Tetragonal SrLi2O2 from first principles

This crystal was built from SrCu2O2 (I41/amd) by replacing Cu by Li.

We optimised the atoms and lattice with plane-wave HSE06 in VASP, keeping the symmetry. We then ran RPA@r2SCAN (VASP) on the result. For comparison we relaxed it with r2SCAN (VASP).

Computing times, on virtual CPUs of a shared AMD EPYC server
Method | k-points | One run
HSE06 (VASP) | 3×3×3 | not given
r2SCAN (VASP) | 6×6×6 | not given
rSCAN (VASP) | 6×6×6 | not given
PBE0 (Quantum ESPRESSO) | 3×3×3 | 5.5 min on 12 CPUs
RPA@r2SCAN (VASP) | n/a | not given
One run is the wall time to compute the 10-atom cell from scratch, at fixed geometry with those k-points, plus any analysis of its bands, orbitals and charges, which differs between methods. Semilocal runs correct the energies, forces and stresses of HSE06 (VASP) for a coarse k-mesh, and a single run's time leaves them out. The RPA's time for a cell covers about twenty starts of its program, on the primitive cell and several k-meshes, which count as one run.

A machine-learned potential finds that this structure, once disturbed, distorts and gains at least 46 meV per atom. The RPA's numerical error is about 5 meV per atom in a crystal with a clear gap and 15 in one without, or at times three times that, so it doesn't resolve smaller differences. The HSE06 k-mesh is coarse, which can put its gap about 0.05 eV off.

The crystal is tetragonal (I41/amd). Its primitive cell in JSON:
{"lattice_angstrom": [[-2.6143, 2.6143, 4.987], [2.6143, -2.6143, 4.987], [2.6143, 2.6143, -4.987]], "species": ["O", "O", "O", "O", "Li", "Li", "Li", "Li", "Sr", "Sr"], "fractional": [[0.7504, 0.7504, 0.0], [0.9996, 0.4996, 0.5], [0.5004, 0.0004, 0.5], [0.2496, 0.2496, 0.0], [0.875, 0.125, 0.75], [0.875, 0.625, 0.75], [0.375, 0.125, 0.25], [0.875, 0.125, 0.25], [0.25, 0.75, 0.5], [0.5, 0.5, 0.0]]}

Property | HSE06 | r2SCAN | RPA@r2SCAN
Band gap (eV) | 4.65 | 3.76 | n/a
Formation energy (eV/atom) | −2.087 | −2.228 | −2.242
Volume per atom (Å³) | 13.63 | 13.65 | n/a
Harmonic-mean electron mass (m_e) | 0.453 | 0.468 | n/a

In HSE06 the gap is indirect; the conduction edge is mainly O s, Li s and Sr s.

At 0 K, the machine-learned potential MACE-MPA-0 finds it unstable, with imaginary vibration at the zone centre (down to 124i cm⁻¹).